Relaxed structures: Sr2SnO4

In Sr2SnO4, every Sr atom was replaced by Ca or Ba. Each began in the structure of Sr2SnO4, and the atoms and the lattice relaxed within its symmetry.

Sr2SnO4 (Cmce), relaxed in HSE06:
{"group": "Cmce", "cell": {"a": 5.715, "b": 12.474, "c": 5.816}, "sites": [["O", "8e", 0.25, 0.0184, 0.25], ["O", "8f", 0, 0.1625, 0.9485], ["Sn", "4a", 0, 0, 0], ["Sr", "8f", 0, 0.147, 0.5142]]}

Ca2SnO4 (Cmce), unstable to distortion according to a learned potential, relaxed in HSE06:
{"group": "Cmce", "cell": {"a": 5.619, "b": 11.769, "c": 5.732}, "sites": [["Ca", "8f", 0, 0.1521, 0.5108], ["O", "8e", 0.25, 0.0387, 0.25], ["O", "8f", 0, 0.1668, 0.9073], ["Sn", "4a", 0, 0, 0]]}

Ca2SnO4 (Cmce), unstable to distortion according to a learned potential, relaxed in PBEsol:
{"group": "Cmce", "cell": {"a": 5.611, "b": 11.739, "c": 5.736}, "sites": [["Ca", "8f", 0, 0.1527, 0.5094], ["O", "8e", 0.25, 0.0421, 0.25], ["O", "8f", 0, 0.1676, 0.9036], ["Sn", "4a", 0, 0, 0]]}

Ca2SnO4 (Cmce), unstable to distortion according to a learned potential, relaxed in r2SCAN:
{"group": "Cmce", "cell": {"a": 5.609, "b": 11.781, "c": 5.741}, "sites": [["Ca", "8f", 0, 0.1518, 0.5114], ["O", "8e", 0.25, 0.0384, 0.25], ["O", "8f", 0, 0.1674, 0.9083], ["Sn", "4a", 0, 0, 0]]}

Ba2SnO4 (Fmmm), held on the lattice of Sr2SnO4, relaxed in HSE06:
{"group": "Fmmm", "cell": {"a": 5.715, "b": 5.816, "c": 12.474}, "sites": [["Ba", "8i", 0, 0, 0.3539], ["O", "8e", 0.25, 0.25, 0], ["O", "8i", 0, 0, 0.1599], ["Sn", "4a", 0, 0, 0]]}

Ba2SnO4 (Fmmm), held on the lattice of Sr2SnO4, relaxed in PBEsol:
{"group": "Fmmm", "cell": {"a": 5.709, "b": 5.836, "c": 12.401}, "sites": [["Ba", "8i", 0, 0, 0.3545], ["O", "8e", 0.25, 0.25, 0], ["O", "8i", 0, 0, 0.1613], ["Sn", "4a", 0, 0, 0]]}

Ba2SnO4 (Fmmm), held on the lattice of Sr2SnO4, relaxed in r2SCAN:
{"group": "Fmmm", "cell": {"a": 5.718, "b": 5.808, "c": 12.535}, "sites": [["Ba", "8i", 0, 0, 0.3535], ["O", "8e", 0.25, 0.25, 0], ["O", "8i", 0, 0, 0.1597], ["Sn", "4a", 0, 0, 0]]}
